Relaxed structures: Ag3In

One point defect at a time was put into Ag3In: In vacancy; Ag-on-In antisite; H interstitial. The perfect cell has 32 atoms. Its lattice was held, and the atoms relaxed.

Ag3In (Pm-3m), relaxed in LDA (Quantum ESPRESSO):
{"group": "Pm-3m", "cell": {"a": 4.085}, "sites": [["Ag", "3c", 0, 0.5, 0.5], ["In", "1a", 0, 0, 0]]}

A neutral In vacancy in Ag3In (Pm-3m), 32-atom cell, relaxed in LDA (Quantum ESPRESSO):
{"group": "Pm-3m", "cell": {"a": 8.171}, "sites": [["Ag", "12i", 0, 0.2453, 0.2453], ["Ag", "12j", 0.2491, 0.2491, 0.5], ["In", "1b", 0.5, 0.5, 0.5], ["In", "3c", 0, 0.5, 0.5], ["In", "3d", 0, 0, 0.5]]}

A neutral Ag-on-In antisite in Ag3In (Pm-3m), 32-atom cell, relaxed in LDA (Quantum ESPRESSO):
{"group": "Pm-3m", "cell": {"a": 8.171}, "sites": [["Ag", "1a", 0, 0, 0], ["Ag", "12i", 0, 0.2483, 0.2483], ["Ag", "12j", 0.2498, 0.2498, 0.5], ["In", "1b", 0.5, 0.5, 0.5], ["In", "3c", 0, 0.5, 0.5], ["In", "3d", 0, 0, 0.5]]}

A neutral H interstitial in Ag3In (Pm-3m), 32-atom cell, relaxed in LDA (Quantum ESPRESSO):
{"group": "Pm-3m", "cell": {"a": 8.171}, "sites": [["Ag", "6e", 0, 0, 0.2548], ["Ag", "6f", 0.2505, 0.5, 0.5], ["Ag", "12h", 0, 0.2507, 0.5], ["H", "1a", 0, 0, 0], ["In", "8g", 0.2517, 0.2517, 0.2517]]}
